Monoclinic Hg4Zn5CdS6Te4 from first principles

This crystal was modelled from Mg2Cd3S3Te2 (R3m; itself made from CdS by substitution) by replacing Mg by Hg, then replacing 83.3% of the Cd by Zn in an ordered pattern.

Method
Structure relaxed by r2SCAN in our DFT code. Relaxed separately: PBEsol (our DFT code) and the machine-learned potential SevenNet-0.

Computing times, on virtual CPUs of a shared AMD EPYC server
Method | k-points | One run
r2SCAN (our DFT code) | 5×3×5 | 3.5 min on 2 CPUs
r2SCAN (VASP) | 5×3×5 | not given
PBEsol (our DFT code) | 5×3×5 | 2.2 min on 2 CPUs
r2SCAN+SOC (our DFT code) | 5×3×5 | 2.4 min on 6 CPUs
HSE06 (our DFT code) | 3×2×3 | 86 s on 4 CPUs
SevenNet-0 | n/a | under 1 s on 1 CPU
One run is the wall time to compute the 20-atom cell from scratch, at fixed geometry with those k-points, plus any analysis of its bands, orbitals and charges, which differs between methods.

The formation energy's elemental references include the S8 molecule.

Properties
Property | r2SCAN | PBEsol | SevenNet-0
Formation energy (eV/atom) | −0.491 | −0.380 | −0.401
Volume per atom (Å³) | 26.14 | 25.50 | 27.00

It has no band gap in r2SCAN.

Stability
At 0 K, SevenNet-0 finds a vibration that is very soft or unstable.

Structure
The crystal is monoclinic (Cm). Its primitive cell in extended XYZ format, in Å:
20
Lattice="-4.175 0 0 0 -7.2411 0.0031 2.0875 1.1995 17.2912" pbc="T T T"
Hg -2.087 -6.011 17.193
Hg 0 -2.402 17.159
Hg 0 -4.849 13.698
Hg -2.087 -1.201 13.82
S 0 -2.446 14.675
S -2.087 -6.025 14.691
S 0 -0.144 7.689
S -2.087 -3.494 7.617
S 0 -2.426 4.569
S -2.087 -6.042 4.445
Zn 0 -0.055 10.005
Zn -2.087 -3.588 9.943
Zn 0 -2.409 6.915
Zn 0 -4.83 3.881
Zn -2.087 -1.227 3.904
Cd -2.087 -6.028 6.987
Te 0 -4.84 10.89
Te -2.087 -1.221 11.012
Te 0 -4.799 1.244
Te -2.087 -1.207 1.255

Cd has 4 S at 2.54 to 2.61 Å.